Relaxed structures: NiPS4

Sheets with different numbers of (001) layers were taken from layered NiPS4, stacked as in the bulk. Indices refer to the conventional cell of the ordered crystal (C2/m). Each sheet stands free in vacuum, and its atoms and in-plane lattice relaxed.

A sheet of NiPS4 (C2/m), 1 layer, spin-polarized, relaxed in rVV10:
12
Lattice="6.5141 0.0073 0 -2.4086 6.0524 0 0 0 16.5019" pbc="T T F"
S 2.312 0.762 6.495
S 4.255 3.63 6.495
S 5.633 0.605 7.061
P 3.927 1.76 7.268
S 0.941 3.783 7.337
Ni 1.051 1.552 8.251
Ni 3.054 4.508 8.251
S 3.164 2.277 9.165
P 0.178 4.3 9.234
S -1.527 5.455 9.44
S -0.15 2.43 10.007
S 1.793 5.298 10.007

A sheet of NiPS4 (C2/m), 2 layers, spin-polarized, relaxed in rVV10:
24
Lattice="6.519 0.0002 0 -2.4171 6.0543 0 0 0 22.4092" pbc="T T F"
S 2.293 0.771 6.481
S 4.236 3.639 6.481
S 5.609 0.617 7.054
P 3.903 1.773 7.256
S 0.916 3.796 7.326
Ni 1.026 1.57 8.236
Ni 3.024 4.519 8.236
S 3.136 2.292 9.157
P 0.139 4.322 9.217
S -1.568 5.479 9.413
S -0.18 2.447 9.992
S 1.762 5.314 9.992
S 2.283 0.778 12.417
S 4.226 3.645 12.417
S 5.613 0.614 12.996
P 3.906 1.771 13.192
S 0.909 3.801 13.253
Ni 1.021 1.574 14.173
Ni 3.019 4.523 14.173
S 3.129 2.297 15.083
P 0.143 4.32 15.154
S -1.564 5.476 15.356
S -0.191 2.454 15.928
S 1.752 5.322 15.928
